Relaxed structures: Ba4PtP

Films of Ba4PtP with (001) faces were cut to different thicknesses. Each has the bulk's composition, and bare surfaces. Indices refer to the conventional cell of the ordered crystal (C2/c). The in-plane lattice was held at the bulk's, and all atoms relaxed.

Ba4PtP (C2/c), relaxed in PBEsol:
{"group": "C2/c", "cell": {"a": 9.139, "b": 18.453, "c": 7.782, "beta": 125.46}, "sites": [["Ba", "8f", 0.2467, 0.4503, 0.7484], ["Ba", "8f", 0.2482, 0.1771, 0.7473], ["P", "4e", 0, 0.0675, 0.75], ["Pt", "4e", 0, 0.4311, 0.25]]}

The (001) surface of Ba4PtP (C2/c), 6.3 Å film, relaxed in r2SCAN:
12
Lattice="9.2657 0 0 -4.6328 9.5779 0 0 0 16.2" pbc="T T F"
Ba 1.117 3.261 6.428
Ba 5.718 3.324 6.467
Ba -3.499 8.69 6.475
Ba 1.145 8.727 6.527
P 3.44 1.251 6.584
Pt 8.068 1.292 6.69
Pt -3.549 8.286 9.51
P 1.079 8.327 9.616
Ba 3.373 0.851 9.673
Ba 8.018 0.888 9.725
Ba -1.199 6.254 9.733
Ba 3.402 6.317 9.772

The (001) surface of Ba4PtP (C2/c), 6.3 Å film, relaxed in PBEsol:
12
Lattice="9.1385 0 0 -4.5693 9.2195 0 0 0 16.2" pbc="T T F"
Ba 1.105 3.185 6.45
Ba 5.651 3.254 6.486
Ba -3.452 8.346 6.495
P 3.407 1.22 6.607
Ba 1.162 8.389 6.553
Pt 7.963 1.271 6.726
Pt -3.507 7.948 9.474
Ba 3.294 0.83 9.647
P 1.049 7.999 9.593
Ba 7.908 0.874 9.705
Ba -1.195 5.966 9.714
Ba 3.352 6.035 9.75

The (001) surface of Ba4PtP (C2/c), 9.5 Å film, relaxed in r2SCAN:
18
Lattice="9.2657 0 0 -4.6328 9.5779 0 0 0 19.3686" pbc="T T F"
Ba 1.124 3.264 6.273
P 3.434 1.247 6.441
Ba 5.704 3.301 6.361
Ba -3.511 8.708 6.488
Ba 1.124 8.717 6.544
Pt 8.069 1.292 6.577
Ba 3.356 0.966 9.665
Ba 8.083 0.966 9.704
Ba -1.214 6.236 9.665
Ba 3.388 6.236 9.704
Pt -3.546 8.291 9.684
P 1.087 8.364 9.684
Pt 3.37 1.292 12.791
Ba 1.049 8.717 12.825
P 8.005 1.247 12.927
Ba -3.581 8.708 12.88
Ba 5.735 3.301 13.008
Ba 1.05 3.264 13.096

The (001) surface of Ba4PtP (C2/c), 9.5 Å film, relaxed in PBEsol:
18
Lattice="9.1385 0 0 -4.5693 9.2195 0 0 0 19.3686" pbc="T T F"
Ba 1.121 3.181 6.311
Ba 5.646 3.224 6.376
P 3.408 1.212 6.487
Pt 7.97 1.268 6.639
Ba -3.46 8.349 6.561
Ba 1.145 8.372 6.595
Ba 3.3 0.948 9.67
Ba 7.982 0.948 9.699
Ba -1.2 5.944 9.66
Ba 3.343 5.944 9.708
Pt -3.497 7.948 9.684
P 1.072 8.027 9.684
Pt 3.312 1.268 12.729
Ba -3.535 8.349 12.807
Ba 0.999 8.372 12.773
P 7.874 1.212 12.882
Ba 5.636 3.224 12.993
Ba 1.023 3.181 13.058

The (001) surface of Ba4PtP (C2/c), 12.7 Å film, relaxed in r2SCAN:
24
Lattice="9.2657 0 0 -4.6328 9.5779 0 0 0 22.5371" pbc="T T F"
Ba 1.117 3.244 6.318
P 3.427 1.227 6.442
Ba 5.7 3.285 6.367
Ba -3.52 8.683 6.479
Ba 1.12 8.708 6.467
Pt 8.063 1.281 6.563
Ba 3.367 0.94 9.645
Ba -1.215 6.217 9.596
Ba 3.385 6.228 9.647
Pt -3.549 8.287 9.599
P 1.082 8.327 9.582
Ba 8.047 0.947 9.694
Ba 1.048 8.631 12.843
Pt 3.378 1.291 12.938
Ba 5.71 3.35 12.89
Ba 1.043 3.361 12.941
Ba -3.539 8.638 12.892
P 8.012 1.251 12.955
Pt 1.031 8.297 15.974
Ba 3.349 0.895 16.058
Ba 7.974 0.87 16.07
P -3.598 8.351 16.095
Ba -1.288 6.334 16.219
Ba 3.394 6.293 16.17

The (001) surface of Ba4PtP (C2/c), 12.7 Å film, relaxed in PBEsol:
24
Lattice="9.1385 0 0 -4.5693 9.2195 0 0 0 22.5371" pbc="T T F"
Ba 1.119 3.178 6.381
Ba 5.651 3.232 6.418
P 3.412 1.218 6.52
Ba 1.151 8.389 6.54
Ba -3.453 8.348 6.564
Pt 7.974 1.278 6.659
Ba -1.193 5.932 9.609
Pt -3.493 7.944 9.626
P 1.076 7.992 9.598
Ba 3.311 0.923 9.684
Ba 7.959 0.924 9.717
Ba 3.352 5.945 9.664
Ba 1.011 8.296 12.82
P 7.893 1.228 12.94
Pt 3.324 1.275 12.911
Ba 1.024 3.287 12.928
Ba 5.618 3.275 12.873
Ba -3.48 8.296 12.853
Pt 0.996 7.942 15.879
Ba 7.818 0.831 15.998
Ba 3.284 0.871 15.973
P -3.581 8.002 16.017
Ba 3.319 5.988 16.12
Ba -1.288 6.041 16.157
